Relaxed structures: Rh2Ga2Ge

Films of Rh2Ga2Ge with (10-10) faces were cut to different thicknesses. Each has the bulk's composition, and bare surfaces. Indices refer to the conventional cell of the ordered crystal (P-3m1). The in-plane lattice was held at the bulk's, and all atoms relaxed.

Rh2Ga2Ge (P-3m1), relaxed in r2SCAN+D3(BJ)-ATM:
{"group": "P-3m1", "cell": {"a": 4.125, "c": 5.212}, "sites": [["Ga", "2d", "1/3", "2/3", 0.631], ["Ge", "1a", 0, 0, 0], ["Rh", "2d", "1/3", "2/3", 0.1501]]}

The (10-10) surface of Rh2Ga2Ge (P-3m1), 3.6 Å film, relaxed in r2SCAN:
5
Lattice="4.1377 0 0 0 5.2224 0 0 0 15.386" pbc="T T F"
Ga 0 3.317 6.46
Rh 0 0.871 6.683
Ge 2.069 0 7.693
Rh 0 4.351 8.703
Ga 0 1.905 8.926

The (10-10) surface of Rh2Ga2Ge (P-3m1), 3.6 Å film, relaxed in PBEsol:
5
Lattice="4.1319 0 0 0 5.2017 0 0 0 15.386" pbc="T T F"
Ga 0 3.305 6.461
Rh 0 0.863 6.681
Ge 2.066 0 7.693
Rh 0 4.339 8.705
Ga 0 1.897 8.925

The (10-10) surface of Rh2Ga2Ge (P-3m1), 3.6 Å film, relaxed in r2SCAN+D3(BJ)-ATM:
5
Lattice="4.1251 0 0 0 5.2116 0 0 0 15.386" pbc="T T F"
Ga 0 3.313 6.462
Rh 0 0.868 6.678
Ge 2.063 0 7.693
Rh 0 4.344 8.708
Ga 0 1.898 8.924

The (10-10) surface of Rh2Ga2Ge (P-3m1), 7.2 Å film, relaxed in r2SCAN:
10
Lattice="4.1377 0 0 0 5.2224 0 0 0 18.9651" pbc="T T F"
Rh 0 0.881 6.604
Ga 0 3.358 6.592
Ge 2.069 0.326 7.638
Rh 0 4.43 8.88
Ga 0 1.891 9.009
Ga 2.069 3.331 9.956
Rh 2.069 0.792 10.085
Ge 0 4.896 11.327
Ga 2.069 1.864 12.373
Rh 2.069 4.341 12.361

The (10-10) surface of Rh2Ga2Ge (P-3m1), 7.2 Å film, relaxed in PBEsol:
10
Lattice="4.1319 0 0 0 5.2017 0 0 0 18.9651" pbc="T T F"
Rh 0 0.886 6.619
Ga 0 3.358 6.593
Ge 2.066 0.318 7.639
Rh 0 4.426 8.883
Ga 0 1.887 9.016
Ga 2.066 3.315 9.949
Rh 2.066 0.776 10.082
Ge 0 4.884 11.326
Rh 2.066 4.316 12.346
Ga 2.066 1.844 12.372

The (10-10) surface of Rh2Ga2Ge (P-3m1), 7.2 Å film, relaxed in r2SCAN+D3(BJ)-ATM:
10
Lattice="4.1251 0 0 0 5.2116 0 0 0 18.9651" pbc="T T F"
Rh 0 0.88 6.604
Ga 0 3.354 6.592
Ge 2.063 0.319 7.641
Rh 0 4.422 8.88
Ga 0 1.889 9.006
Ga 2.063 3.323 9.959
Rh 2.063 0.79 10.085
Ge 0 4.893 11.324
Ga 2.063 1.858 12.373
Rh 2.063 4.331 12.361

The (10-10) surface of Rh2Ga2Ge (P-3m1), 10.7 Å film, relaxed in r2SCAN:
15
Lattice="4.1377 0 0 0 5.2224 0 0 0 22.5441" pbc="T T F"
Rh 0 0.85 6.605
Ga 0 3.338 6.582
Ge 2.069 0.231 7.635
Rh 0 4.423 8.883
Ga 0 1.907 8.952
Ga 2.069 3.298 10.047
Rh 2.069 0.77 10.078
Ge 0 0 11.272
Ga 2.069 1.924 12.498
Rh 2.069 4.452 12.466
Ga 0 3.315 13.592
Rh 0 0.799 13.661
Ge 2.069 4.992 14.909
Rh 0 4.372 15.939
Ga 0 1.884 15.962

The (10-10) surface of Rh2Ga2Ge (P-3m1), 10.7 Å film, relaxed in PBEsol:
15
Lattice="4.1319 0 0 0 5.2017 0 0 0 22.5441" pbc="T T F"
Rh 0 0.853 6.615
Ga 0 3.331 6.579
Ge 2.066 0.22 7.635
Rh 0 4.414 8.878
Ga 0 1.899 8.959
Rh 2.066 0.759 10.075
Ga 2.066 3.29 10.05
Ge 0 0 11.272
Ga 2.066 1.912 12.494
Rh 2.066 4.442 12.469
Ga 0 3.303 13.585
Rh 0 0.788 13.666
Ge 2.066 4.982 14.909
Rh 0 4.349 15.93
Ga 0 1.871 15.966

The (10-10) surface of Rh2Ga2Ge (P-3m1), 10.7 Å film, relaxed in r2SCAN+D3(BJ)-ATM:
15
Lattice="4.1251 0 0 0 5.2116 0 0 0 22.5441" pbc="T T F"
Rh 0 0.853 6.611
Ga 0 3.336 6.588
Ge 2.063 0.231 7.643
Rh 0 4.417 8.888
Ga 0 1.907 8.958
Rh 2.063 0.772 10.083
Ga 2.063 3.293 10.052
Ge 0 0 11.272
Ga 2.063 1.918 12.492
Rh 2.063 4.44 12.461
Ga 0 3.305 13.586
Rh 0 0.795 13.656
Ge 2.063 4.981 14.901
Rh 0 4.358 15.933
Ga 0 1.875 15.956

The (10-10) surface of Rh2Ga2Ge (P-3m1), 14.3 Å film, relaxed in r2SCAN:
20
Lattice="4.1377 0 0 0 5.2224 0 0 0 26.1232" pbc="T T F"
Rh 0 0.877 6.584
Ga 0 3.36 6.589
Ge 2.069 0.3 7.617
Rh 0 4.432 8.869
Ga 0 1.915 8.961
Ga 2.069 3.324 10.032
Rh 2.069 0.782 10.058
Ge 0 5.17 11.273
Rh 2.069 4.453 12.448
Ga 2.069 1.938 12.457
Rh 0 0.77 13.675
Ga 0 3.284 13.666
Ge 2.069 0.052 14.85
Ga 0 1.899 16.091
Rh 0 4.44 16.066
Ga 2.069 3.308 17.162
Rh 2.069 0.79 17.255
Ge 0 4.922 18.506
Ga 2.069 1.863 19.534
Rh 2.069 4.345 19.54

The (10-10) surface of Rh2Ga2Ge (P-3m1), 14.3 Å film, relaxed in PBEsol:
20
Lattice="4.1319 0 0 0 5.2017 0 0 0 26.1232" pbc="T T F"
Rh 0 0.879 6.601
Ga 0 3.353 6.593
Ge 2.066 0.285 7.624
Rh 0 4.427 8.869
Ga 0 1.909 8.975
Ga 2.066 3.312 10.04
Rh 2.066 0.77 10.062
Ge 0 5.155 11.277
Ga 2.066 1.923 12.458
Rh 2.066 4.432 12.452
Rh 0 0.77 13.671
Ga 0 3.279 13.665
Ge 2.066 0.047 14.846
Ga 0 1.89 16.083
Rh 0 4.432 16.061
Ga 2.066 3.293 17.148
Rh 2.066 0.775 17.254
Ge 0 4.917 18.499
Ga 2.066 1.849 19.53
Rh 2.066 4.323 19.522

The (10-10) surface of Rh2Ga2Ge (P-3m1), 14.3 Å film, relaxed in r2SCAN+D3(BJ)-ATM:
20
Lattice="4.1251 0 0 0 5.2116 0 0 0 26.1232" pbc="T T F"
Rh 0 0.877 6.595
Ga 0 3.355 6.601
Ge 2.063 0.295 7.632
Rh 0 4.425 8.879
Ga 0 1.914 8.972
Ga 2.063 3.317 10.045
Rh 2.063 0.782 10.07
Ge 0 5.162 11.277
Ga 2.063 1.934 12.46
Rh 2.063 4.441 12.452
Rh 0 0.771 13.671
Ga 0 3.278 13.663
Ge 2.063 0.05 14.846
Ga 0 1.895 16.078
Rh 0 4.429 16.053
Rh 2.063 0.786 17.244
Ga 2.063 3.298 17.151
Ge 0 4.917 18.491
Ga 2.063 1.856 19.522
Rh 2.063 4.334 19.528
